Relaxed structures: Ta2V2CrRh

The Ta and V atoms of Ta2V2CrRh were arranged in different patterns on the sites that they share. All patterns used one cell of 12 atoms with 8 of these sites, and the atoms and the lattice relaxed.

Ta2V2CrRh (Pm), relaxed in r2SCAN+rVV10:
{"group": "Pm", "cell": {"a": 4.313, "b": 4.319, "c": 5.143, "beta": 114.77}, "sites": [["Cr", "1a", 0.9927, 0, 0.9853], ["Rh", "1b", 0.4957, 0.5, 0.9913], ["Ta", "1a", 0.6663, 0, 0.3327], ["Ta", "1b", 0.1666, 0.5, 0.3332], ["V", "1a", 0.3379, 0, 0.676], ["V", "1b", 0.8408, 0.5, 0.6816]]}

Ta2V2CrRh (P2/m), relaxed in r2SCAN:
{"group": "P2/m", "cell": {"a": 4.368, "b": 4.264, "c": 5.209, "beta": 114.76}, "sites": [["Cr", "1a", 0, 0, 0], ["Rh", "1e", 0.5, 0.5, 0], ["Ta", "2n", 0.1609, 0.5, 0.3217], ["V", "2m", 0.3342, 0, 0.6685]]}

Ta2V2CrRh (started in P2/m), relaxed in PBEsol:
{"group": "Cmmm", "cell": {"a": 4.351, "b": 9.385, "c": 4.237}, "sites": [["Cr", "2b", 0, 0.5, 0], ["Rh", "2d", 0, 0, 0.5], ["Ta", "4j", 0, 0.3388, 0.5], ["V", "4i", 0, 0.1663, 0]]}

Ta2V2CrRh (P2/m), relaxed in r2SCAN+rVV10:
{"group": "P2/m", "cell": {"a": 4.357, "b": 4.253, "c": 5.194, "beta": 114.77}, "sites": [["Cr", "1a", 0, 0, 0], ["Rh", "1e", 0.5, 0.5, 0], ["Ta", "2n", 0.161, 0.5, 0.3219], ["V", "2m", 0.3342, 0, 0.6686]]}

Ta2V2CrRh (P-1), relaxed in PBEsol:
{"group": "P-1", "cell": {"a": 5.104, "b": 6.091, "c": 6.122, "alpha": 90.01, "beta": 107.46, "gamma": 106.92}, "sites": [["Cr", "1a", 0, 0, 0], ["Cr", "1g", 0, 0.5, 0.5], ["Rh", "1b", 0, 0, 0.5], ["Rh", "1c", 0, 0.5, 0], ["Ta", "2i", 0.3198, 0.3242, 0.8303], ["Ta", "2i", 0.3249, 0.3259, 0.3307], ["V", "2i", 0.3341, 0.8396, 0.3329], ["V", "2i", 0.3356, 0.8388, 0.8347]]}

Ta2V2CrRh (P-1), relaxed in r2SCAN+rVV10:
{"group": "P-1", "cell": {"a": 5.131, "b": 6.105, "c": 6.135, "alpha": 90.1, "beta": 107.37, "gamma": 106.88}, "sites": [["Cr", "1a", 0, 0, 0], ["Cr", "1g", 0, 0.5, 0.5], ["Rh", "1b", 0, 0, 0.5], ["Rh", "1c", 0, 0.5, 0], ["Ta", "2i", 0.3197, 0.3242, 0.8301], ["Ta", "2i", 0.324, 0.3257, 0.3305], ["V", "2i", 0.333, 0.8391, 0.3329], ["V", "2i", 0.3336, 0.8384, 0.8342]]}

Ta2V2CrRh (Cm), relaxed in PBEsol:
{"group": "Cm", "cell": {"a": 8.61, "b": 8.617, "c": 5.124, "beta": 114.9}, "sites": [["Cr", "4b", 0.2444, 0.2422, 0.9766], ["Rh", "2a", 0.0031, 0, 0.9773], ["Rh", "2a", 0.488, 0, 0.9874], ["Ta", "2a", 0.1632, 0.5, 0.6712], ["Ta", "2a", 0.3329, 0.5, 0.3174], ["Ta", "4b", 0.0788, 0.2466, 0.3131], ["V", "2a", 0.1705, 0, 0.6653], ["V", "2a", 0.3277, 0, 0.3248], ["V", "4b", 0.413, 0.2465, 0.6537]]}

Ta2V2CrRh (Cm), relaxed in r2SCAN+rVV10:
{"group": "Cm", "cell": {"a": 8.624, "b": 8.644, "c": 5.149, "beta": 114.81}, "sites": [["Cr", "4b", 0.2442, 0.2428, 0.976], ["Rh", "2a", 0.0021, 0, 0.978], ["Rh", "2a", 0.489, 0, 0.9871], ["Ta", "2a", 0.1631, 0.5, 0.671], ["Ta", "2a", 0.3331, 0.5, 0.318], ["Ta", "4b", 0.0785, 0.2467, 0.312], ["V", "2a", 0.1709, 0, 0.6665], ["V", "2a", 0.3274, 0, 0.3239], ["V", "4b", 0.4133, 0.2464, 0.6548]]}
